Relaxed structures: Sc3Pt7Si4

In Sc3Pt7Si4, one Sc atom in 6 (16-fold site) was replaced by Zr, Nb or Hf. All runs used one cell of 28 atoms, in which the atoms and the lattice relaxed.

Sc3Pt7Si4 (P-1), relaxed in HSE06:
{"group": "P-1", "cell": {"a": 3.89, "b": 7.752, "c": 8.174, "alpha": 70.13, "beta": 76.24, "gamma": 75.47}, "sites": [["Pt", "1g", 0, 0.5, 0.5], ["Pt", "2i", 0.1693, 0.0828, 0.5785], ["Pt", "2i", 0.3042, 0.3494, 0.0423], ["Pt", "2i", 0.4915, 0.7521, 0.2653], ["Sc", "1a", 0, 0, 0], ["Sc", "2i", 0.3288, 0.6749, 0.6675], ["Si", "2i", 0.1109, 0.6015, 0.1768], ["Si", "2i", 0.3301, 0.0705, 0.2692]]}

Sc3Pt7Si4 (P-1), relaxed in HISS:
{"group": "P-1", "cell": {"a": 3.876, "b": 7.729, "c": 8.157, "alpha": 70.24, "beta": 76.27, "gamma": 75.48}, "sites": [["Pt", "1g", 0, 0.5, 0.5], ["Pt", "2i", 0.1694, 0.0825, 0.5787], ["Pt", "2i", 0.304, 0.3493, 0.043], ["Pt", "2i", 0.4913, 0.754, 0.2636], ["Sc", "1a", 0, 0, 0], ["Sc", "2i", 0.3287, 0.6746, 0.6679], ["Si", "2i", 0.1106, 0.6009, 0.1779], ["Si", "2i", 0.3296, 0.071, 0.2697]]}

Zr substituting for Sc (16-fold site) in Sc3Pt7Si4 (P-1), 1 in 6, relaxed in r2SCAN:
28
Lattice="-7.4766 -1.9629 0.0427 -0.0005 7.8533 -0.0013 -2.3638 -1.962 -7.551" pbc="T T T"
Pt -7.136 -1.956 -7.203
Pt -7.147 1.956 -7.206
Si -4.886 -1.963 -6.237
Si -4.936 1.965 -6.218
Si -8.722 -1.97 -5.509
Si -8.719 1.972 -5.501
Pt -3.648 3.907 -5.464
Pt -3.655 0.02 -5.449
Sc -6.639 -0.012 -5.018
Sc -6.637 3.94 -5.024
Pt -1.971 1.962 -4.365
Pt -1.998 5.892 -4.357
Pt -4.92 -1.962 -3.754
Pt -4.92 1.964 -3.755
Pt -7.843 -1.964 -3.152
Pt -7.87 1.967 -3.145
Sc -3.204 -0.012 -2.486
Sc -3.201 3.941 -2.492
Pt -6.186 3.909 -2.06
Pt -6.193 0.022 -2.046
Si -1.122 1.957 -2.009
Si -1.119 5.898 -2.001
Si -4.905 1.963 -1.292
Si -4.955 5.892 -1.272
Pt -2.693 1.973 -0.303
Pt -2.705 5.884 -0.307
Zr 0 0 0
Sc 0 3.927 -0.001

Zr substituting for Sc (16-fold site) in Sc3Pt7Si4 (P-1), 1 in 6, relaxed in PBEsol:
28
Lattice="-7.4119 -1.9514 0.0596 0.0001 7.8052 -0.0007 -2.326 -1.9507 -7.5272" pbc="T T T"
Pt -7.063 -1.945 -7.191
Pt -7.073 1.942 -7.197
Si -4.824 -1.951 -6.22
Si -4.869 1.953 -6.2
Si -8.644 -1.958 -5.491
Si -8.642 1.958 -5.486
Pt -3.633 0.015 -5.374
Pt -3.629 3.888 -5.385
Sc -6.585 -0.01 -5.003
Sc -6.584 3.913 -5.011
Pt -1.969 1.95 -4.322
Pt -1.991 5.856 -4.316
Pt -4.869 -1.951 -3.734
Pt -4.869 1.952 -3.734
Pt -7.746 -1.953 -3.152
Pt -7.769 1.953 -3.146
Sc -3.154 -0.01 -2.457
Sc -3.153 3.914 -2.465
Pt -6.108 0.015 -2.083
Pt -6.105 3.888 -2.094
Si -1.096 1.945 -1.982
Si -1.094 5.861 -1.977
Si -4.869 1.951 -1.268
Si -4.914 5.855 -1.248
Pt -2.664 1.961 -0.272
Pt -2.675 5.848 -0.278
Zr 0 0 0
Sc 0 3.903 0

Zr substituting for Sc (16-fold site) in Sc3Pt7Si4 (P-1), 1 in 6, relaxed in HSE06:
28
Lattice="-7.4746 -1.9511 0.0418 -0.0006 7.8066 -0.0017 -2.3641 -1.9498 -7.5542" pbc="T T T"
Pt -7.137 -1.951 -7.212
Pt -7.136 1.953 -7.216
Si -4.9 -1.952 -6.216
Si -4.935 1.953 -6.203
Si -8.705 -1.957 -5.505
Pt -3.63 0.014 -5.482
Si -8.693 1.958 -5.497
Pt -3.616 3.887 -5.498
Sc -6.636 -0.01 -5.022
Sc -6.633 3.917 -5.026
Pt -1.97 1.95 -4.368
Pt -1.992 5.858 -4.361
Pt -4.919 -1.95 -3.756
Pt -4.92 1.953 -3.757
Pt -7.847 -1.952 -3.153
Pt -7.869 1.956 -3.147
Sc -3.206 -0.011 -2.488
Sc -3.203 3.916 -2.492
Pt -6.223 0.018 -2.016
Si -1.146 1.947 -2.018
Pt -6.21 3.892 -2.033
Si -1.135 5.863 -2.009
Si -4.904 1.952 -1.311
Si -4.94 5.857 -1.298
Pt -2.704 1.953 -0.298
Pt -2.702 5.857 -0.302
Zr 0 0 0
Sc 0 3.903 -0.001

Zr substituting for Sc (16-fold site) in Sc3Pt7Si4 (P-1), 1 in 6, relaxed in HISS:
28
Lattice="-7.4666 -1.9388 0.0321 -0.0006 7.7577 -0.0002 -2.371 -1.939 -7.5535" pbc="T T T"
Pt -7.148 -1.954 -7.214
Pt -7.124 1.954 -7.223
Si -4.941 -1.94 -6.197
Si -4.935 1.942 -6.199
Si -8.678 -1.941 -5.489
Pt -3.596 0.003 -5.536
Si -8.665 1.942 -5.494
Pt -3.584 3.875 -5.546
Sc -6.632 -0.001 -5.024
Sc -6.63 3.882 -5.022
Pt -1.987 1.939 -4.362
Pt -2.001 5.819 -4.359
Pt -4.919 -1.939 -3.761
Pt -4.919 1.94 -3.761
Pt -7.837 -1.939 -3.162
Pt -7.852 1.941 -3.16
Sc -3.208 -0.002 -2.499
Sc -3.206 3.881 -2.498
Pt -6.254 0.004 -1.976
Si -1.173 1.938 -2.028
Pt -6.242 3.877 -1.986
Si -1.16 5.82 -2.033
Si -4.903 1.938 -1.323
Si -4.897 5.82 -1.325
Pt -2.714 1.925 -0.299
Pt -2.69 5.834 -0.307
Zr 0 0 0
Sc 0 3.879 0

Nb substituting for Sc (16-fold site) in Sc3Pt7Si4 (P-1), 1 in 6, relaxed in r2SCAN:
28
Lattice="-7.4531 -1.9705 0.0777 0.0032 7.8698 0.001 -2.3207 -1.9694 -7.4857" pbc="T T T"
Pt -7.051 -1.963 -7.097
Pt -7.088 1.952 -7.117
Si -4.76 -1.973 -6.222
Si -4.881 1.966 -6.166
Si -8.702 -2.005 -5.471
Si -8.709 1.999 -5.466
Pt -3.647 3.902 -5.363
Pt -3.646 0.024 -5.346
Sc -6.611 -0.018 -4.956
Sc -6.603 3.944 -4.968
Pt -1.92 1.965 -4.342
Pt -1.98 5.903 -4.313
Pt -4.887 -1.97 -3.704
Pt -4.885 1.965 -3.703
Pt -7.791 -1.973 -3.094
Pt -7.851 1.965 -3.065
Sc -3.16 3.948 -2.451
Sc -3.167 -0.014 -2.439
Pt -6.125 3.906 -2.061
Pt -6.123 0.028 -2.044
Si -1.061 1.931 -1.941
Si -1.069 5.935 -1.936
Si -4.89 1.964 -1.241
Si -5.011 5.903 -1.185
Pt -2.683 1.978 -0.29
Pt -2.72 5.893 -0.31
Nb 0 0 0
Sc 0.002 3.935 0.001

Nb substituting for Sc (16-fold site) in Sc3Pt7Si4 (P-1), 1 in 6, relaxed in PBEsol:
28
Lattice="-7.3952 -1.9569 0.0781 0.0024 7.8181 -0.0006 -2.3024 -1.9547 -7.4705" pbc="T T T"
Pt -7.006 -1.947 -7.112
Pt -7.036 1.942 -7.129
Si -4.729 -1.959 -6.207
Si -4.836 1.956 -6.157
Si -8.635 -1.987 -5.467
Si -8.638 1.982 -5.461
Pt -3.625 0.02 -5.308
Pt -3.624 3.885 -5.321
Sc -6.572 -0.014 -4.958
Sc -6.563 3.918 -4.971
Pt -1.937 1.951 -4.297
Pt -1.986 5.866 -4.279
Pt -4.849 -1.956 -3.696
Pt -4.848 1.953 -3.696
Pt -7.709 -1.96 -3.114
Pt -7.758 1.955 -3.096
Sc -3.132 -0.012 -2.421
Sc -3.123 3.921 -2.435
Pt -6.071 0.022 -2.072
Pt -6.07 3.886 -2.085
Si -1.057 1.924 -1.932
Si -1.06 5.893 -1.926
Si -4.859 1.951 -1.236
Si -4.966 5.865 -1.186
Pt -2.659 1.964 -0.264
Pt -2.689 5.853 -0.281
Nb 0 0 0
Sc 0.001 3.909 0

Nb substituting for Sc (16-fold site) in Sc3Pt7Si4 (P-1), 1 in 6, relaxed in HSE06:
28
Lattice="-7.4416 -1.9631 0.0839 0.0029 7.8414 -0.0003 -2.3111 -1.9609 -7.4739" pbc="T T T"
Pt -7.027 -1.954 -7.082
Pt -7.072 1.943 -7.118
Si -4.731 -1.967 -6.204
Si -4.88 1.959 -6.134
Si -8.679 -1.999 -5.459
Si -8.683 1.993 -5.456
Pt -3.622 3.884 -5.367
Pt -3.624 0.025 -5.334
Sc -6.59 3.928 -4.965
Sc -6.595 -0.016 -4.947
Pt -1.905 1.958 -4.338
Pt -1.967 5.881 -4.309
Pt -4.876 -1.962 -3.695
Pt -4.875 1.959 -3.695
Pt -7.783 -1.964 -3.082
Pt -7.844 1.96 -3.052
Sc -3.159 -0.011 -2.425
Sc -3.155 3.934 -2.444
Pt -6.126 3.893 -2.057
Pt -6.127 0.033 -2.023
Si -1.067 1.924 -1.934
Si -1.071 5.916 -1.932
Si -4.87 1.958 -1.257
Si -5.019 5.884 -1.186
Pt -2.678 1.974 -0.273
Pt -2.723 5.871 -0.309
Nb 0 0 0
Sc 0.001 3.921 0

Nb substituting for Sc (16-fold site) in Sc3Pt7Si4 (P-1), 1 in 6, relaxed in HISS:
28
Lattice="-7.4172 -1.9563 0.0843 0.0015 7.8193 -0.0015 -2.3029 -1.9539 -7.4541" pbc="T T T"
Pt -7.002 -1.948 -7.058
Pt -7.047 1.94 -7.099
Si -4.712 -1.959 -6.184
Si -4.868 1.955 -6.109
Si -8.641 -1.989 -5.434
Si -8.645 1.987 -5.435
Pt -3.601 3.873 -5.37
Pt -3.602 0.027 -5.33
Sc -6.565 3.92 -4.955
Sc -6.567 -0.015 -4.935
Pt -1.895 1.954 -4.331
Pt -1.954 5.864 -4.306
Pt -4.86 -1.955 -3.685
Pt -4.859 1.955 -3.686
Pt -7.765 -1.955 -3.065
Pt -7.824 1.955 -3.04
Sc -3.153 -0.011 -2.416
Sc -3.151 3.924 -2.436
Pt -6.118 0.036 -2.002
Pt -6.116 3.882 -2.041
Si -1.074 1.922 -1.936
Si -1.077 5.898 -1.937
Si -4.851 1.954 -1.262
Si -5.006 5.868 -1.188
Pt -2.671 1.969 -0.273
Pt -2.716 5.857 -0.314
Nb 0 0 0
Sc 0.001 3.91 -0.001

Hf substituting for Sc (16-fold site) in Sc3Pt7Si4 (P-1), 1 in 6, relaxed in r2SCAN:
28
Lattice="-7.5004 -1.9583 0.0147 -0.0004 7.8348 -0.0007 -2.3998 -1.9579 -7.549" pbc="T T T"
Pt -7.186 -1.963 -7.223
Pt -7.18 1.964 -7.227
Si -4.953 -1.959 -6.237
Si -4.969 1.96 -6.225
Si -8.747 -1.962 -5.517
Pt -3.648 0.004 -5.511
Si -8.738 1.963 -5.515
Pt -3.638 3.913 -5.522
Sc -6.672 -0.006 -5.029
Sc -6.666 3.925 -5.028
Pt -2.004 1.958 -4.366
Pt -2.018 5.877 -4.366
Pt -4.95 -1.958 -3.767
Pt -4.95 1.959 -3.767
Pt -7.883 -1.959 -3.169
Pt -7.896 1.961 -3.169
Sc -3.234 -0.006 -2.507
Sc -3.228 3.924 -2.506
Pt -6.262 0.006 -2.013
Si -1.162 1.956 -2.019
Pt -6.252 3.914 -2.024
Si -1.154 5.881 -2.017
Si -4.931 1.959 -1.31
Si -4.948 5.877 -1.298
Pt -2.721 1.955 -0.308
Pt -2.714 5.881 -0.312
Hf 0 0 0
Sc 0 3.917 0

Hf substituting for Sc (16-fold site) in Sc3Pt7Si4 (P-1), 1 in 6, relaxed in PBEsol:
28
Lattice="-7.4367 -1.9459 0.0272 -0.0002 7.7843 -0.0009 -2.3669 -1.9451 -7.5285" pbc="T T T"
Pt -7.12 -1.947 -7.22
Pt -7.119 1.947 -7.224
Si -4.893 -1.945 -6.219
Si -4.917 1.948 -6.207
Si -8.678 -1.95 -5.511
Si -8.672 1.952 -5.509
Pt -3.638 0.008 -5.431
Pt -3.632 3.886 -5.44
Sc -6.622 -0.006 -5.02
Sc -6.617 3.9 -5.021
Pt -1.999 1.946 -4.328
Pt -2.013 5.84 -4.328
Pt -4.902 -1.945 -3.751
Pt -4.902 1.947 -3.751
Pt -7.791 -1.947 -3.174
Pt -7.805 1.948 -3.174
Sc -3.187 -0.007 -2.481
Sc -3.182 3.9 -2.482
Pt -6.172 0.007 -2.062
Pt -6.165 3.886 -2.072
Si -1.131 1.942 -1.994
Si -1.126 5.844 -1.991
Si -4.887 1.946 -1.295
Si -4.911 5.838 -1.283
Pt -2.685 1.947 -0.278
Pt -2.684 5.84 -0.282
Hf 0 0 0
Sc 0 3.892 0

Hf substituting for Sc (16-fold site) in Sc3Pt7Si4 (P-1), 1 in 6, relaxed in HSE06:
28
Lattice="-7.4991 -1.9463 0.0144 -0.0009 7.7889 -0.0001 -2.3995 -1.9469 -7.5573" pbc="T T T"
Pt -7.187 -1.961 -7.234
Pt -7.166 1.96 -7.241
Si -4.973 -1.947 -6.22
Si -4.966 1.949 -6.219
Pt -3.617 -0.004 -5.553
Pt -3.607 3.897 -5.561
Si -8.724 -1.946 -5.51
Si -8.713 1.948 -5.514
Sc -6.67 0 -5.035
Sc -6.667 3.897 -5.032
Pt -2.011 1.947 -4.367
Pt -2.019 5.842 -4.368
Pt -4.949 -1.947 -3.771
Pt -4.95 1.948 -3.771
Pt -7.881 -1.946 -3.175
Pt -7.888 1.949 -3.176
Sc -3.233 -0.001 -2.511
Sc -3.23 3.896 -2.508
Pt -6.293 -0.002 -1.982
Si -1.187 1.948 -2.029
Pt -6.283 3.9 -1.99
Si -1.175 5.841 -2.033
Si -4.934 1.947 -1.324
Si -4.926 5.843 -1.323
Pt -2.733 1.935 -0.301
Pt -2.712 5.856 -0.309
Hf 0 0 0
Sc 0 3.894 0

Hf substituting for Sc (16-fold site) in Sc3Pt7Si4 (P-1), 1 in 6, relaxed in HISS:
28
Lattice="-7.4761 -1.9369 0.0226 -0.0009 7.7513 0 -2.3839 -1.9376 -7.5467" pbc="T T T"
Pt -7.16 -1.955 -7.214
Pt -7.136 1.953 -7.223
Si -4.955 -1.938 -6.198
Si -4.946 1.94 -6.198
Pt -3.59 -0.005 -5.554
Pt -3.581 3.878 -5.561
Si -8.687 -1.937 -5.491
Si -8.675 1.939 -5.497
Sc -6.644 0.001 -5.026
Sc -6.641 3.877 -5.022
Pt -1.996 1.938 -4.361
Pt -2.005 5.813 -4.36
Pt -4.93 -1.937 -3.762
Pt -4.93 1.938 -3.762
Pt -7.856 -1.936 -3.164
Pt -7.865 1.939 -3.163
Sc -3.22 0 -2.502
Sc -3.217 3.876 -2.498
Pt -6.28 -0.002 -1.963
Si -1.186 1.938 -2.027
Pt -6.271 3.881 -1.97
Si -1.173 5.814 -2.033
Si -4.915 1.937 -1.327
Si -4.906 5.815 -1.326
Pt -2.725 1.923 -0.301
Pt -2.701 5.832 -0.31
Hf 0 0 0
Sc 0 3.876 0
